Monoclinic Na5As5Bi6H2 from first principles

Na5As5Bi6H2 was modelled from Na5Sb5P6H2 (Cm; itself made from Ca5P3H by substitution) by replacing Sb by As, then replacing P by Bi.

Method
The geometry is from PBE (VASP, 520 eV cutoff) under symmetry constraints. Single-point runs followed with the hybrid HSE06@PBE (GPAW).

Computing times, on virtual CPUs of a shared server
Method | k-points | One run
PBE (VASP) | 3×3×3 | not given
mBJ (VASP) | 3×3×3 | not given
HSE06@PBE (GPAW) | 2×2×2 | 4.5 min on 8 CPUs
One run is the wall time to compute the 18-atom cell from scratch, at fixed geometry with those k-points, plus any analysis of its bands, orbitals and charges, which differs between methods.

An atom moved by 1.8 Å as the cell relaxed, so its bonds may not be those that it was built with. The cell's proportions changed by 43% as it relaxed. A machine-learned potential finds that this structure, once disturbed, distorts and gains at least 11 meV per atom. The HSE06@PBE k-mesh misses a band edge, which was reached by a step of 0.12 eV along the PBE bands. Spin-orbit coupling is left out of the properties listed below, though the crystal holds Bi.

Structure
data_Na5As5Bi6H2
_symmetry_space_group_name_H-M 'Cm'
_symmetry_Int_Tables_number 8
_cell_length_a 10.387
_cell_length_b 13.322
_cell_length_c 7.745
_cell_angle_alpha 90
_cell_angle_beta 100.56
_cell_angle_gamma 90
loop_
_atom_site_label
_atom_site_fract_x
_atom_site_fract_y
_atom_site_fract_z
H1 0.1963 0 0.0923
H2 0.037 0 0.2478
Na1 0.4305 0.1483 0.9075
Na2 0.4588 0.3593 0.4815
Na3 0.9063 0 0.9254
Bi1 0.2081 0.228 0.2303
Bi2 0.6816 0 0.2553
Bi3 0.185 0.3314 0.6581
Bi4 0.1949 0 0.7245
As1 0.0131 0.3502 0.3352
As2 0.1911 0 0.2934
As3 0.1009 0.1754 0.868

Properties
Property | Method and value
Band gap (eV) | PBE gives 0.29, HSE06@PBE gives 0.59
Formation energy (eV/atom) | PBE gives −0.068
Volume per atom (Å³) | PBE gives 29.27

The machine-learned potential PET-OMat-S+D3(BJ) disagrees on the volume per atom, giving 26.57 Å³.

Stability
At 0 K, the machine-learned potential PET-OMat-S+D3(BJ) finds a vibration that is very soft or unstable.